Relaxed structures: MnFePd3Ni3

The amount of Li in MnFePd3Ni3 was varied, by putting it in place of one Pd atom (next to 4 Mn, 4 Ni and 4 Pd) in cells of 32 and 16 atoms. In each cell the atoms and the lattice relaxed.

Li substituting for Pd (next to 4 Mn, 4 Ni and 4 Pd) in MnFePd3Ni3 (Pmmm), 8.33% Li, spin-polarized, relaxed in r2SCAN:
{"group": "Fmmm", "cell": {"a": 7.441, "b": 14.822, "c": 14.881}, "sites": [["Fe", "16k", 0.25, 0.1242, 0.25], ["Li", "4a", 0, 0, 0], ["Mn", "16o", 0.2477, 0.1256, 0.5], ["Ni", "8c", 0, 0.25, 0.25], ["Ni", "8i", 0, 0, 0.2498], ["Ni", "16m", 0, 0.1247, 0.3656], ["Ni", "16m", 0, 0.1257, 0.1352], ["Pd", "4b", 0, 0, 0.5], ["Pd", "8h", 0, 0.2475, 0], ["Pd", "16j", 0.25, 0.25, 0.1324], ["Pd", "16n", 0.2452, 0, 0.1294]]}

Li substituting for Pd (next to 4 Mn, 4 Ni and 4 Pd) in MnFePd3Ni3 (Pmmm), 8.33% Li, spin-polarized, relaxed in PBEsol:
{"group": "Fmmm", "cell": {"a": 7.348, "b": 14.706, "c": 14.742}, "sites": [["Fe", "16k", 0.25, 0.1242, 0.25], ["Li", "4b", 0, 0, 0.5], ["Mn", "16o", 0.2492, 0.1254, 0], ["Ni", "8c", 0, 0.25, 0.25], ["Ni", "8i", 0, 0, 0.2498], ["Ni", "16m", 0, 0.1244, 0.133], ["Ni", "16m", 0, 0.1256, 0.3661], ["Pd", "4a", 0, 0, 0], ["Pd", "8h", 0, 0.2484, 0.5], ["Pd", "16j", 0.25, 0.25, 0.1317], ["Pd", "16n", 0.2446, 0, 0.3716]]}

Li substituting for Pd (next to 4 Mn, 4 Ni and 4 Pd) in MnFePd3Ni3 (Pmmm), 16.7% Li, spin-polarized, relaxed in r2SCAN:
{"group": "Fmmm", "cell": {"a": 7.398, "b": 7.47, "c": 14.741}, "sites": [["Fe", "8f", 0.25, 0.25, 0.25], ["Li", "4b", 0, 0, 0.5], ["Mn", "8e", 0.25, 0.25, 0], ["Ni", "8i", 0, 0, 0.2504], ["Ni", "16m", 0, 0.2461, 0.135], ["Pd", "4a", 0, 0, 0], ["Pd", "16n", 0.2438, 0, 0.3705]]}

Li substituting for Pd (next to 4 Mn, 4 Ni and 4 Pd) in MnFePd3Ni3 (Pmmm), 16.7% Li, spin-polarized, relaxed in PBEsol:
{"group": "Fmmm", "cell": {"a": 7.292, "b": 7.39, "c": 14.654}, "sites": [["Fe", "8f", 0.25, 0.25, 0.25], ["Li", "4b", 0, 0, 0.5], ["Mn", "8e", 0.25, 0.25, 0], ["Ni", "8i", 0, 0, 0.2499], ["Ni", "16m", 0, 0.2456, 0.1333], ["Pd", "4a", 0, 0, 0], ["Pd", "16n", 0.243, 0, 0.3716]]}
